Orthorhombic LaRuIrAsP from first principles

LaRuIrAsP was modelled from LaRuIrAs2 (I-4m2) by replacing 50% of the As by P in an ordered pattern, then rearranging the As and P atoms into a pattern of space group C222.

The geometry is from r2SCAN (our DFT code, 500 eV cutoff) under symmetry constraints. Single-point runs followed with the hybrid HSE06 (our DFT code). Values from PBEsol (our DFT code) follow a separate relaxation.

Computing times, on virtual CPUs of a shared AMD EPYC server
Method | k-points | One run
r2SCAN (our DFT code) | 6×6×6 | 1.9 min on 1 CPU
r2SCAN (VASP) | 6×6×6 | not given
PBEsol (our DFT code) | 6×6×6 | 76 s on 1 CPU
MS0 (VASP) | 6×6×6 | not given
r2SCAN+SOC (our DFT code) | 6×6×6 | 2.4 min on 2 CPUs
HSE06 (our DFT code) | 6×6×6 | 2.4 min on 8 CPUs
One run is the wall time to compute the 10-atom cell from scratch, at fixed geometry with those k-points, plus any analysis of its bands, orbitals and charges, which differs between methods.

The formation energy's elemental references include orthorhombic P. HSE06 tends to make a metal's bands too wide and its moments too large, so a GGA is often nearer to measurement. The density of states is a broadened average over interpolated bands, and can be 20% or more from the value at the Fermi level itself. The k-mesh alone can make changes of about 3% in the density of states, so its trend here is hardly resolved.

Formation energy (eV/atom): r2SCAN gives −0.989, PBEsol gives −0.903
Volume per atom (Å³): r2SCAN gives 18.78, PBEsol gives 18.18
Density of states within 0.4 eV of E_F (states/eV per atom): r2SCAN gives 0.46, HSE06 gives 0.34, PBEsol gives 0.52

It has no band gap in r2SCAN. It has none in HSE06 either.

At 0 K, PBEsol finds a vibration that is very soft or unstable. In r2SCAN another ordering, of space group Imm2, lies 12 meV/atom lower.

data_LaRuIrAsP
_symmetry_space_group_name_H-M 'C222'
_symmetry_Int_Tables_number 21
_cell_length_a 5.7
_cell_length_b 11.539
_cell_length_c 5.71
_cell_angle_alpha 90
_cell_angle_beta 90
_cell_angle_gamma 90
loop_
_atom_site_label
_atom_site_fract_x
_atom_site_fract_y
_atom_site_fract_z
As1 0 0.3669 0
P1 0 0.1466 0.5
Ru1 0.25 0.25 0.2535
La1 0 0 0
La2 0 0.5 0.5
Ir1 0.25 0.25 0.7446